Crystal record: Ta3NbZn4 (I4mm)

This crystal was modelled from TaPd (P4/nmm) by replacing Pd by Zn, then replacing 25% of the Ta by Nb in an ordered pattern.

Method
We optimised the atoms and lattice with plane-wave r2SCAN in our DFT code, keeping the symmetry. For comparison we relaxed it with the hybrid HSE06 (our DFT code), r2SCAN+D3(BJ)+SOC (our DFT code) and the hybrid HSE03 (our DFT code).

Computing times, on virtual CPUs of a shared AMD EPYC server
Method | k-points | One run
r2SCAN (our DFT code) | 8×8×8 | 97 s on 1 CPU
r2SCAN (GPAW) | 8×8×8 | not given
mBEEF (VASP) | 8×8×8 | not given
r2SCAN+D3(BJ)+SOC (our DFT code) | 8×8×8 | 3.2 min on 6 CPUs
HSE03 (our DFT code) | 7×7×7 | 1.9 min on 6 CPUs
HSE06 (our DFT code) | 7×7×7 | 1.8 min on 6 CPUs
PBEsol+DMFT (w2dynamics) | 8×8×8 | not given
One run is the wall time to compute the 8-atom cell from scratch, at fixed geometry with those k-points, plus any analysis of its bands, orbitals and charges, which differs between methods. DMFT's k-points and times are for primitive cells, which can have fewer atoms, and one run covers its bands and all the iterations of its loop.

HSE06 tends to make a metal's bands too wide and its moments too large, so a GGA is often nearer to measurement. HSE03 tends to make a metal's bands too wide and its moments too large, so a GGA is often nearer to measurement. HSE03 is the screened hybrid HSE with about the range that was first printed for it, which is shorter than HSE06's. The density of states is a broadened average over interpolated bands, and can be 20% or more from the value at the Fermi level itself.

Structure
data_Ta3NbZn4
_symmetry_space_group_name_H-M 'I4mm'
_symmetry_Int_Tables_number 107
_cell_length_a 4.829
_cell_length_b 4.829
_cell_length_c 11.396
_cell_angle_alpha 90
_cell_angle_beta 90
_cell_angle_gamma 90
loop_
_atom_site_label
_atom_site_fract_x
_atom_site_fract_y
_atom_site_fract_z
Zn1 0 0 0.0607
Zn2 0 0 0.5585
Zn3 0 0.5 0.4406
Nb1 0 0 0.8067
Ta1 0 0 0.308
Ta2 0 0.5 0.1924

Properties
Method | Formation energy (eV/atom) | Volume per atom (Å³) | Bulk modulus (GPa) | Density of states within 0.4 eV of E_F (states/eV per atom)
r2SCAN | 0.167 | 16.61 | n/a | 0.77
HSE06 | 0.166 | 16.97 | 123 | 0.63
r2SCAN+D3(BJ)+SOC | 0.172 | 16.27 | n/a | 0.77
HSE03 | n/a | 16.99 | n/a | 0.69

It has no band gap in r2SCAN. It has none in HSE03 or HSE06 either. The machine-learned potential SevenNet-0 has no result, as its cell changes shape by over a third as it relaxes. Dynamical mean-field theory (PBEsol+DMFT in w2dynamics; U = 3 eV and J = 0.48 eV on Nb d) describes the paramagnet at 600 K. Such results depend on U and J. The paramagnet is a Fermi liquid. It has a mass enhancement of 1.0 and no large unscreened d moment.

Stability
At 0 K, PBEsol in our DFT code finds almost no stiffness against one strain, though HSE06 finds no imaginary vibration at the zone centre. In r2SCAN it is unstable against its elements.